Relaxed structures: ScN

One point defect at a time was put into ScN: N vacancy; Sc vacancy; Li interstitial. The perfect cell has 32 atoms. Its lattice was held, and the atoms relaxed.

A neutral N vacancy in ScN (F-43m), 32-atom cell, spin-polarized, relaxed in r2SCAN (VASP):
{"group": "I-43m", "cell": {"a": 9.769}, "sites": [["N", "6b", 0, 0, 0.5], ["N", "24g", 0.0017, 0.2493, 0.2493], ["Sc", "8c", 0.1289, 0.1289, 0.1289], ["Sc", "24g", 0.1242, 0.1242, 0.6253]]}

A neutral N vacancy in ScN (F-43m), 32-atom cell, spin-polarized, relaxed in PBEsol (Quantum ESPRESSO):
{"group": "I-43m", "cell": {"a": 9.678}, "sites": [["N", "6b", 0, 0, 0.5], ["N", "24g", 0.0018, 0.2493, 0.2493], ["Sc", "8c", 0.1289, 0.1289, 0.1289], ["Sc", "24g", 0.1243, 0.1243, 0.6254]]}

A neutral Sc vacancy in ScN (F-43m), 32-atom cell, spin-polarized, relaxed in r2SCAN (VASP):
{"group": "I-43m", "cell": {"a": 9.769}, "sites": [["N", "8c", 0.1443, 0.1443, 0.8557], ["N", "24g", 0.1222, 0.375, 0.625], ["Sc", "6b", 0, 0, 0.5], ["Sc", "24g", 0.0043, 0.2527, 0.2527]]}

A neutral Sc vacancy in ScN (F-43m), 32-atom cell, spin-polarized, relaxed in PBEsol (Quantum ESPRESSO):
{"group": "I-43m", "cell": {"a": 9.678}, "sites": [["N", "8c", 0.1464, 0.1464, 0.8536], ["N", "24g", 0.1221, 0.3753, 0.6247], ["Sc", "6b", 0, 0, 0.5], ["Sc", "24g", 0.0037, 0.2529, 0.2529]]}

A neutral Li interstitial in ScN (F-43m), 32-atom cell, relaxed in r2SCAN (VASP):
{"group": "I-43m", "cell": {"a": 9.769}, "sites": [["Li", "2a", 0, 0, 0], ["N", "8c", 0.1184, 0.1184, 0.1184], ["N", "24g", 0.1234, 0.3727, 0.3727], ["Sc", "8c", 0.2478, 0.2478, 0.2478], ["Sc", "12d", 0, 0.25, 0.5], ["Sc", "12e", 0, 0, 0.2597]]}

A neutral Li interstitial in ScN (F-43m), 32-atom cell, relaxed in PBEsol (Quantum ESPRESSO):
{"group": "I-43m", "cell": {"a": 9.678}, "sites": [["Li", "2a", 0, 0, 0], ["N", "8c", 0.1184, 0.1184, 0.1184], ["N", "24g", 0.1233, 0.3726, 0.3726], ["Sc", "8c", 0.2476, 0.2476, 0.2476], ["Sc", "12d", 0, 0.25, 0.5], ["Sc", "12e", 0, 0, 0.2599]]}
